Relaxed structures: HfSnSe2Te2

In HfSnSe2Te2, one Hf atom in 4 was replaced by V, Ta or Bi. All runs used one cell of 24 atoms, in which the atoms and the lattice relaxed.

HfSnSe2Te2 (P-3m1), relaxed in rVV10:
{"group": "P-3m1", "cell": {"a": 3.97, "c": 12.832}, "sites": [["Hf", "1a", 0, 0, 0], ["Se", "2d", "1/3", "2/3", 0.3751], ["Sn", "1b", 0, 0, 0.5], ["Te", "2d", "1/3", "2/3", 0.86]]}

HfSnSe2Te2 (P-3m1), relaxed in r2SCAN+rVV10:
{"group": "P-3m1", "cell": {"a": 3.897, "c": 12.96}, "sites": [["Hf", "1a", 0, 0, 0], ["Se", "2d", "1/3", "2/3", 0.3799], ["Sn", "1b", 0, 0, 0.5], ["Te", "2d", "1/3", "2/3", 0.8628]]}

HfSnSe2Te2 (P-3m1), relaxed in HSE06+D3(BJ):
{"group": "P-3m1", "cell": {"a": 3.838, "c": 12.36}, "sites": [["Hf", "1a", 0, 0, 0], ["Se", "2d", "1/3", "2/3", 0.3751], ["Sn", "1b", 0, 0, 0.5], ["Te", "2d", "1/3", "2/3", 0.8556]]}

V substituting for Hf in HfSnSe2Te2 (P-3m1), 1 in 4, spin-polarized, relaxed in r2SCAN+D3(BJ):
{"group": "P-3m1", "cell": {"a": 7.704, "c": 13.022}, "sites": [["Hf", "3e", 0, 0.5, 0], ["Se", "2d", "1/3", "2/3", 0.3793], ["Se", "6i", 0.1667, 0.3334, 0.6203], ["Sn", "1b", 0, 0, 0.5], ["Sn", "3f", 0, 0.5, 0.5], ["Te", "2d", "1/3", "2/3", 0.8609], ["Te", "6i", 0.1623, 0.3245, 0.1345], ["V", "1a", 0, 0, 0]]}

V substituting for Hf in HfSnSe2Te2 (P-3m1), 1 in 4, spin-polarized, relaxed in rVV10:
{"group": "P-3m1", "cell": {"a": 7.872, "c": 12.795}, "sites": [["Hf", "3e", 0, 0.5, 0], ["Se", "2d", "1/3", "2/3", 0.3732], ["Se", "6i", 0.1666, 0.3331, 0.626], ["Sn", "1b", 0, 0, 0.5], ["Sn", "3f", 0, 0.5, 0.5], ["Te", "2d", "1/3", "2/3", 0.8578], ["Te", "6i", 0.1616, 0.3231, 0.1372], ["V", "1a", 0, 0, 0]]}

V substituting for Hf in HfSnSe2Te2 (P-3m1), 1 in 4, spin-polarized, relaxed in r2SCAN+rVV10:
{"group": "P-3m1", "cell": {"a": 7.708, "c": 13.031}, "sites": [["Hf", "3e", 0, 0.5, 0], ["Se", "2d", "1/3", "2/3", 0.3791], ["Se", "6i", 0.1667, 0.3334, 0.6204], ["Sn", "1b", 0, 0, 0.5], ["Sn", "3f", 0, 0.5, 0.5], ["Te", "2d", "1/3", "2/3", 0.8609], ["Te", "6i", 0.1623, 0.3245, 0.1345], ["V", "1a", 0, 0, 0]]}

Ta substituting for Hf in HfSnSe2Te2 (P-3m1), 1 in 4, relaxed in r2SCAN+D3(BJ):
{"group": "P-3m1", "cell": {"a": 7.714, "c": 12.964}, "sites": [["Hf", "3e", 0, 0.5, 0], ["Se", "2d", "1/3", "2/3", 0.3789], ["Se", "6i", 0.1666, 0.3331, 0.6208], ["Sn", "1b", 0, 0, 0.5], ["Sn", "3f", 0, 0.5, 0.5], ["Ta", "1a", 0, 0, 0], ["Te", "2d", "1/3", "2/3", 0.8614], ["Te", "6i", 0.1636, 0.3273, 0.1367]]}

Ta substituting for Hf in HfSnSe2Te2 (P-3m1), 1 in 4, relaxed in rVV10:
{"group": "P-3m1", "cell": {"a": 7.867, "c": 12.862}, "sites": [["Hf", "3e", 0, 0.5, 0], ["Se", "2d", "1/3", "2/3", 0.3742], ["Se", "6i", 0.1665, 0.333, 0.6256], ["Sn", "1b", 0, 0, 0.5], ["Sn", "3f", 0, 0.5, 0.5], ["Ta", "1a", 0, 0, 0], ["Te", "2d", "1/3", "2/3", 0.8589], ["Te", "6i", 0.1636, 0.3272, 0.1393]]}

Ta substituting for Hf in HfSnSe2Te2 (P-3m1), 1 in 4, relaxed in r2SCAN+rVV10:
{"group": "P-3m1", "cell": {"a": 7.717, "c": 12.974}, "sites": [["Hf", "3e", 0, 0.5, 0], ["Se", "2d", "1/3", "2/3", 0.3788], ["Se", "6i", 0.1666, 0.3332, 0.621], ["Sn", "1b", 0, 0, 0.5], ["Sn", "3f", 0, 0.5, 0.5], ["Ta", "1a", 0, 0, 0], ["Te", "2d", "1/3", "2/3", 0.8614], ["Te", "6i", 0.1636, 0.3272, 0.1367]]}

Ta substituting for Hf in HfSnSe2Te2 (P-3m1), 1 in 4, relaxed in HSE06+D3(BJ):
{"group": "P-3m1", "cell": {"a": 7.585, "c": 12.384}, "sites": [["Hf", "3e", 0, 0.5, 0], ["Se", "2d", "1/3", "2/3", 0.3736], ["Se", "6i", 0.1666, 0.3333, 0.6261], ["Sn", "1b", 0, 0, 0.5], ["Sn", "3f", 0, 0.5, 0.5], ["Ta", "1a", 0, 0, 0], ["Te", "2d", "1/3", "2/3", 0.8541], ["Te", "6i", 0.1636, 0.3272, 0.1439]]}

Bi substituting for Hf in HfSnSe2Te2 (P-3m1), 1 in 4, relaxed in r2SCAN+D3(BJ):
{"group": "P-3m1", "cell": {"a": 7.876, "c": 12.973}, "sites": [["Bi", "1a", 0, 0, 0], ["Hf", "3e", 0, 0.5, 0], ["Se", "2d", "1/3", "2/3", 0.3812], ["Se", "6i", 0.1666, 0.3332, 0.6187], ["Sn", "1b", 0, 0, 0.5], ["Sn", "3f", 0, 0.5, 0.5], ["Te", "2d", "1/3", "2/3", 0.8628], ["Te", "6i", 0.1769, 0.3539, 0.1413]]}

Bi substituting for Hf in HfSnSe2Te2 (P-3m1), 1 in 4, relaxed in rVV10:
{"group": "P-3m1", "cell": {"a": 8.055, "c": 12.718}, "sites": [["Bi", "1a", 0, 0, 0], ["Hf", "3e", 0, 0.5, 0], ["Se", "2d", "1/3", "2/3", 0.3748], ["Se", "6i", 0.1665, 0.333, 0.6248], ["Sn", "1b", 0, 0, 0.5], ["Sn", "3f", 0, 0.5, 0.5], ["Te", "2d", "1/3", "2/3", 0.8593], ["Te", "6i", 0.1777, 0.3553, 0.1455]]}

Bi substituting for Hf in HfSnSe2Te2 (P-3m1), 1 in 4, relaxed in r2SCAN+rVV10:
{"group": "P-3m1", "cell": {"a": 7.878, "c": 12.978}, "sites": [["Bi", "1a", 0, 0, 0], ["Hf", "3e", 0, 0.5, 0], ["Se", "2d", "1/3", "2/3", 0.381], ["Se", "6i", 0.1666, 0.3332, 0.6189], ["Sn", "1b", 0, 0, 0.5], ["Sn", "3f", 0, 0.5, 0.5], ["Te", "2d", "1/3", "2/3", 0.8628], ["Te", "6i", 0.1769, 0.3539, 0.1414]]}

Bi substituting for Hf in HfSnSe2Te2 (P-3m1), 1 in 4, relaxed in HSE06+D3(BJ):
{"group": "P-3m1", "cell": {"a": 7.752, "c": 12.394}, "sites": [["Bi", "1a", 0, 0, 0], ["Hf", "3e", 0, 0.5, 0], ["Se", "2d", "1/3", "2/3", 0.376], ["Se", "6i", "1/6", "1/3", 0.6237], ["Sn", "1b", 0, 0, 0.5], ["Sn", "3f", 0, 0.5, 0.5], ["Te", "2d", "1/3", "2/3", 0.8555], ["Te", "6i", 0.1763, 0.3527, 0.1485]]}
